Relaxed structures: CsK4CuO2Se

A uniaxial stress strained CsK4CuO2Se along [001]. Positive strain is tensile. Indices refer to the conventional cell of the ordered crystal (P4/mmm). The atoms and the rest of the lattice relaxed, so that the only stress is the imposed one.

CsK4CuO2Se (P4/mmm), relaxed in PBEsol+D3 (GPAW):
{"group": "P4/mmm", "cell": {"a": 5.23, "c": 9.244}, "sites": [["Cs", "1a", 0, 0, 0], ["Cu", "1b", 0, 0, 0.5], ["K", "4i", 0, 0.5, 0.26], ["O", "2g", 0, 0, 0.3062], ["Se", "1c", 0.5, 0.5, 0]]}

CsK4CuO2Se (P4/mmm), relaxed in r2SCAN+D3(BJ)-ATM (our DFT code):
{"group": "P4/mmm", "cell": {"a": 5.268, "c": 9.277}, "sites": [["Cs", "1a", 0, 0, 0], ["Cu", "1b", 0, 0, 0.5], ["K", "4i", 0, 0.5, 0.2609], ["O", "2g", 0, 0, 0.3084], ["Se", "1c", 0.5, 0.5, 0]]}

CsK4CuO2Se (P4/mmm), relaxed in mBEEF (VASP):
{"group": "P4/mmm", "cell": {"a": 5.348, "c": 9.438}, "sites": [["Cs", "1a", 0, 0, 0], ["Cu", "1b", 0, 0, 0.5], ["K", "4i", 0, 0.5, 0.2616], ["O", "2g", 0, 0, 0.3092], ["Se", "1c", 0.5, 0.5, 0]]}

CsK4CuO2Se (P4/mmm), -1.5% uniaxial strain along [001], relaxed in r2SCAN (our DFT code):
{"group": "P4/mmm", "cell": {"a": 5.324, "c": 9.173}, "sites": [["Cs", "1a", 0, 0, 0], ["Cu", "1b", 0, 0, 0.5], ["K", "4i", 0, 0.5, 0.2606], ["O", "2g", 0, 0, 0.3067], ["Se", "1c", 0.5, 0.5, 0]]}

CsK4CuO2Se (P4/mmm), -1.5% uniaxial strain along [001], relaxed in PBEsol (our DFT code):
{"group": "P4/mmm", "cell": {"a": 5.285, "c": 9.086}, "sites": [["Cs", "1a", 0, 0, 0], ["Cu", "1b", 0, 0, 0.5], ["K", "4i", 0, 0.5, 0.2602], ["O", "2g", 0, 0, 0.3049], ["Se", "1c", 0.5, 0.5, 0]]}

CsK4CuO2Se (P4/mmm), -1.5% uniaxial strain along [001], relaxed in PBEsol+D3 (GPAW):
{"group": "P4/mmm", "cell": {"a": 5.25, "c": 9.105}, "sites": [["Cs", "1a", 0, 0, 0], ["Cu", "1b", 0, 0, 0.5], ["K", "4i", 0, 0.5, 0.2597], ["O", "2g", 0, 0, 0.304], ["Se", "1c", 0.5, 0.5, 0]]}

CsK4CuO2Se (P4/mmm), -1.5% uniaxial strain along [001], relaxed in r2SCAN+D3(BJ)-ATM (our DFT code):
{"group": "P4/mmm", "cell": {"a": 5.288, "c": 9.138}, "sites": [["Cs", "1a", 0, 0, 0], ["Cu", "1b", 0, 0, 0.5], ["K", "4i", 0, 0.5, 0.2604], ["O", "2g", 0, 0, 0.3063], ["Se", "1c", 0.5, 0.5, 0]]}

CsK4CuO2Se (P4/mmm), -1.5% uniaxial strain along [001], relaxed in mBEEF (VASP):
{"group": "P4/mmm", "cell": {"a": 5.369, "c": 9.297}, "sites": [["Cs", "1a", 0, 0, 0], ["Cu", "1b", 0, 0, 0.5], ["K", "4i", 0, 0.5, 0.261], ["O", "2g", 0, 0, 0.3069], ["Se", "1c", 0.5, 0.5, 0]]}

CsK4CuO2Se (P4/mmm), -0.75% uniaxial strain along [001], relaxed in r2SCAN (our DFT code):
{"group": "P4/mmm", "cell": {"a": 5.313, "c": 9.243}, "sites": [["Cs", "1a", 0, 0, 0], ["Cu", "1b", 0, 0, 0.5], ["K", "4i", 0, 0.5, 0.2609], ["O", "2g", 0, 0, 0.3078], ["Se", "1c", 0.5, 0.5, 0]]}

CsK4CuO2Se (P4/mmm), -0.75% uniaxial strain along [001], relaxed in PBEsol (our DFT code):
{"group": "P4/mmm", "cell": {"a": 5.275, "c": 9.155}, "sites": [["Cs", "1a", 0, 0, 0], ["Cu", "1b", 0, 0, 0.5], ["K", "4i", 0, 0.5, 0.2604], ["O", "2g", 0, 0, 0.306], ["Se", "1c", 0.5, 0.5, 0]]}

CsK4CuO2Se (P4/mmm), -0.75% uniaxial strain along [001], relaxed in PBEsol+D3 (GPAW):
{"group": "P4/mmm", "cell": {"a": 5.24, "c": 9.174}, "sites": [["Cs", "1a", 0, 0, 0], ["Cu", "1b", 0, 0, 0.5], ["K", "4i", 0, 0.5, 0.2598], ["O", "2g", 0, 0, 0.3051], ["Se", "1c", 0.5, 0.5, 0]]}

CsK4CuO2Se (P4/mmm), -0.75% uniaxial strain along [001], relaxed in r2SCAN+D3(BJ)-ATM (our DFT code):
{"group": "P4/mmm", "cell": {"a": 5.278, "c": 9.207}, "sites": [["Cs", "1a", 0, 0, 0], ["Cu", "1b", 0, 0, 0.5], ["K", "4i", 0, 0.5, 0.2606], ["O", "2g", 0, 0, 0.3073], ["Se", "1c", 0.5, 0.5, 0]]}

CsK4CuO2Se (P4/mmm), -0.75% uniaxial strain along [001], relaxed in mBEEF (VASP):
{"group": "P4/mmm", "cell": {"a": 5.358, "c": 9.367}, "sites": [["Cs", "1a", 0, 0, 0], ["Cu", "1b", 0, 0, 0.5], ["K", "4i", 0, 0.5, 0.2613], ["O", "2g", 0, 0, 0.3081], ["Se", "1c", 0.5, 0.5, 0]]}

CsK4CuO2Se (P4/mmm), +0.75% uniaxial strain along [001], relaxed in r2SCAN (our DFT code):
{"group": "P4/mmm", "cell": {"a": 5.293, "c": 9.383}, "sites": [["Cs", "1a", 0, 0, 0], ["Cu", "1b", 0, 0, 0.5], ["K", "4i", 0, 0.5, 0.2615], ["O", "2g", 0, 0, 0.31], ["Se", "1c", 0.5, 0.5, 0]]}

CsK4CuO2Se (P4/mmm), +0.75% uniaxial strain along [001], relaxed in PBEsol (our DFT code):
{"group": "P4/mmm", "cell": {"a": 5.254, "c": 9.293}, "sites": [["Cs", "1a", 0, 0, 0], ["Cu", "1b", 0, 0, 0.5], ["K", "4i", 0, 0.5, 0.2611], ["O", "2g", 0, 0, 0.3083], ["Se", "1c", 0.5, 0.5, 0]]}

CsK4CuO2Se (P4/mmm), +0.75% uniaxial strain along [001], relaxed in PBEsol+D3 (GPAW):
{"group": "P4/mmm", "cell": {"a": 5.22, "c": 9.313}, "sites": [["Cs", "1a", 0, 0, 0], ["Cu", "1b", 0, 0, 0.5], ["K", "4i", 0, 0.5, 0.2602], ["O", "2g", 0, 0, 0.3073], ["Se", "1c", 0.5, 0.5, 0]]}

CsK4CuO2Se (P4/mmm), +0.75% uniaxial strain along [001], relaxed in r2SCAN+D3(BJ)-ATM (our DFT code):
{"group": "P4/mmm", "cell": {"a": 5.258, "c": 9.346}, "sites": [["Cs", "1a", 0, 0, 0], ["Cu", "1b", 0, 0, 0.5], ["K", "4i", 0, 0.5, 0.2611], ["O", "2g", 0, 0, 0.3095], ["Se", "1c", 0.5, 0.5, 0]]}

CsK4CuO2Se (P4/mmm), +0.75% uniaxial strain along [001], relaxed in mBEEF (VASP):
{"group": "P4/mmm", "cell": {"a": 5.343, "c": 9.509}, "sites": [["Cs", "1a", 0, 0, 0], ["Cu", "1b", 0, 0, 0.5], ["K", "4i", 0, 0.5, 0.262], ["O", "2g", 0, 0, 0.3103], ["Se", "1c", 0.5, 0.5, 0]]}

CsK4CuO2Se (P4/mmm), +1.5% uniaxial strain along [001], relaxed in r2SCAN (our DFT code):
{"group": "P4/mmm", "cell": {"a": 5.283, "c": 9.453}, "sites": [["Cs", "1a", 0, 0, 0], ["Cu", "1b", 0, 0, 0.5], ["K", "4i", 0, 0.5, 0.2618], ["O", "2g", 0, 0, 0.3111], ["Se", "1c", 0.5, 0.5, 0]]}

CsK4CuO2Se (P4/mmm), +1.5% uniaxial strain along [001], relaxed in PBEsol (our DFT code):
{"group": "P4/mmm", "cell": {"a": 5.244, "c": 9.363}, "sites": [["Cs", "1a", 0, 0, 0], ["Cu", "1b", 0, 0, 0.5], ["K", "4i", 0, 0.5, 0.2614], ["O", "2g", 0, 0, 0.3094], ["Se", "1c", 0.5, 0.5, 0]]}

CsK4CuO2Se (P4/mmm), +1.5% uniaxial strain along [001], relaxed in PBEsol+D3 (GPAW):
{"group": "P4/mmm", "cell": {"a": 5.21, "c": 9.382}, "sites": [["Cs", "1a", 0, 0, 0], ["Cu", "1b", 0, 0, 0.5], ["K", "4i", 0, 0.5, 0.2604], ["O", "2g", 0, 0, 0.3084], ["Se", "1c", 0.5, 0.5, 0]]}

CsK4CuO2Se (P4/mmm), +1.5% uniaxial strain along [001], relaxed in r2SCAN+D3(BJ)-ATM (our DFT code):
{"group": "P4/mmm", "cell": {"a": 5.248, "c": 9.416}, "sites": [["Cs", "1a", 0, 0, 0], ["Cu", "1b", 0, 0, 0.5], ["K", "4i", 0, 0.5, 0.2614], ["O", "2g", 0, 0, 0.3106], ["Se", "1c", 0.5, 0.5, 0]]}

CsK4CuO2Se (P4/mmm), +1.5% uniaxial strain along [001], relaxed in mBEEF (VASP):
{"group": "P4/mmm", "cell": {"a": 5.333, "c": 9.58}, "sites": [["Cs", "1a", 0, 0, 0], ["Cu", "1b", 0, 0, 0.5], ["K", "4i", 0, 0.5, 0.2623], ["O", "2g", 0, 0, 0.3114], ["Se", "1c", 0.5, 0.5, 0]]}

CsK4CuO2Se (P4/mmm), +1.5% uniaxial strain along [001], other dimensions held, relaxed in r2SCAN (our DFT code):
{"group": "P4/mmm", "cell": {"a": 5.303, "c": 9.453}, "sites": [["Cs", "1a", 0, 0, 0], ["Cu", "1b", 0, 0, 0.5], ["K", "4i", 0, 0.5, 0.2619], ["O", "2g", 0, 0, 0.311], ["Se", "1c", 0.5, 0.5, 0]]}

CsK4CuO2Se (P4/mmm), +1.5% uniaxial strain along [001], other dimensions held, relaxed in PBEsol (our DFT code):
{"group": "P4/mmm", "cell": {"a": 5.264, "c": 9.363}, "sites": [["Cs", "1a", 0, 0, 0], ["Cu", "1b", 0, 0, 0.5], ["K", "4i", 0, 0.5, 0.2615], ["O", "2g", 0, 0, 0.3093], ["Se", "1c", 0.5, 0.5, 0]]}

CsK4CuO2Se (P4/mmm), +1.5% uniaxial strain along [001], other dimensions held, relaxed in PBEsol+D3 (GPAW):
{"group": "P4/mmm", "cell": {"a": 5.23, "c": 9.382}, "sites": [["Cs", "1a", 0, 0, 0], ["Cu", "1b", 0, 0, 0.5], ["K", "4i", 0, 0.5, 0.2605], ["O", "2g", 0, 0, 0.3083], ["Se", "1c", 0.5, 0.5, 0]]}

CsK4CuO2Se (P4/mmm), +1.5% uniaxial strain along [001], other dimensions held, relaxed in r2SCAN+D3(BJ)-ATM (our DFT code):
{"group": "P4/mmm", "cell": {"a": 5.268, "c": 9.416}, "sites": [["Cs", "1a", 0, 0, 0], ["Cu", "1b", 0, 0, 0.5], ["K", "4i", 0, 0.5, 0.2615], ["O", "2g", 0, 0, 0.3106], ["Se", "1c", 0.5, 0.5, 0]]}

CsK4CuO2Se (P4/mmm), +1.5% uniaxial strain along [001], other dimensions held, relaxed in mBEEF (VASP):
{"group": "P4/mmm", "cell": {"a": 5.348, "c": 9.58}, "sites": [["Cs", "1a", 0, 0, 0], ["Cu", "1b", 0, 0, 0.5], ["K", "4i", 0, 0.5, 0.2624], ["O", "2g", 0, 0, 0.3114], ["Se", "1c", 0.5, 0.5, 0]]}
